Crystal record: HfLi2Au2Hg (Cm)

This crystal was modelled from HfAu4Zn (C2/m) by replacing Zn by Hg, then replacing 50% of the Au by Li in an ordered pattern.

We optimised the atoms and lattice with plane-wave PBEsol, keeping the symmetry. For comparison we relaxed it with the hybrid HSE06, the machine-learned potential MACE-MPA-0 and r2SCAN.

Computing times, on virtual CPUs of a shared AMD EPYC server
Method | k-points | One run
PBEsol | 12×12×6 | 2.4 min on 1 CPU
r2SCAN | 12×12×6 | 2 min on 1 CPU
HSE06 | 10×10×5 | 85 s on 8 CPUs
HISS | 10×10×5 | 72 s on 8 CPUs
MACE-MPA-0 | n/a | under 1 s on 1 CPU
One run is the wall time to compute the 6-atom cell from scratch, at fixed geometry with those k-points, plus any analysis of its bands, orbitals and charges, which differs between methods.

HSE06 tends to make a metal's bands too wide and its moments too large, so a GGA is often nearer to measurement. The density of states is a broadened average over interpolated bands, and can be 20% or more from the value at the Fermi level itself.

data_HfLi2Au2Hg
_symmetry_space_group_name_H-M 'Cm'
_symmetry_Int_Tables_number 8
_cell_length_a 9.505
_cell_length_b 3.316
_cell_length_c 6.984
_cell_angle_alpha 90
_cell_angle_beta 109.12
_cell_angle_gamma 90
loop_
_atom_site_label
_atom_site_fract_x
_atom_site_fract_y
_atom_site_fract_z
Hg1 0.0132 0 0.4743
Hf1 0.983 0 0.0225
Li1 0.6585 0 0.7998
Au1 0.2882 0 0.1289
Li2 0.7044 0 0.3792
Au2 0.3528 0 0.6953

At 0 K, PBEsol finds no imaginary vibration at the zone centre, though MACE-MPA-0 finds almost no stiffness against one strain.

Formation energy (eV/atom): PBEsol gives −0.349, HSE06 gives −0.319, MACE-MPA-0 gives −0.337, r2SCAN gives −0.344
Volume per atom (Å³): PBEsol gives 17.33, HSE06 gives 17.92, MACE-MPA-0 gives 18.69, r2SCAN gives 17.91
Bulk modulus (GPa): PBEsol gives 70, r2SCAN gives 63
Density of states within 0.4 eV of E_F (states/eV per atom): PBEsol gives 0.38, HSE06 gives 0.29, r2SCAN gives 0.37
Shear modulus (GPa): PBEsol gives 25, r2SCAN gives 22
Debye temperature from elasticity (K): PBEsol gives 181, r2SCAN gives 172

It has no band gap in PBEsol. It has none in HSE06 or HISS either.